Relaxed structures: CdPb3O4

Biaxial strain was applied to a sheet of CdPb3O4 in its plane. Positive strain is tensile. Only the atoms relaxed in the strained cells.

A sheet of CdPb3O4, relaxed in rev-vdW-DF2 (VASP):
8
Lattice="4.1308 0 0 0 4.1308 0 0 0 19.3121" pbc="T T F"
Pb 2.065 2.065 6.394
O 2.065 0 7.535
O 0 2.065 7.535
Cd 0 0 8.285
Pb 2.065 2.065 10.599
O 2.065 0 11.76
O 0 2.065 11.76
Pb 0 0 12.919

A sheet of CdPb3O4, +0.8% biaxial strain in its plane, relaxed in rev-vdW-DF2 (VASP):
8
Lattice="4.1639 0 0 0 4.1639 0 0 0 19.3121" pbc="T T F"
Pb 2.082 2.082 6.44
O 2.082 0 7.568
O 0 2.082 7.568
Cd 0 0 8.292
Pb 2.082 2.082 10.585
O 2.082 0 11.731
O 0 2.082 11.731
Pb 0 0 12.875

A sheet of CdPb3O4, +1.6% biaxial strain in its plane, relaxed in rev-vdW-DF2 (VASP):
8
Lattice="4.1969 0 0 0 4.1969 0 0 0 19.3121" pbc="T T F"
Pb 2.098 2.098 6.488
O 2.098 0 7.602
O 0 2.098 7.602
Cd 0 0 8.301
Pb 2.098 2.098 10.568
O 2.098 0 11.699
O 0 2.098 11.699
Pb 0 0 12.829

A sheet of CdPb3O4, +2.4% biaxial strain in its plane, relaxed in rev-vdW-DF2 (VASP):
8
Lattice="4.23 0 0 0 4.23 0 0 0 19.3121" pbc="T T F"
Pb 2.115 2.115 6.534
O 2.115 0 7.634
O 0 2.115 7.634
Cd 0 0 8.308
Pb 2.115 2.115 10.554
O 2.115 0 11.67
O 0 2.115 11.67
Pb 0 0 12.784
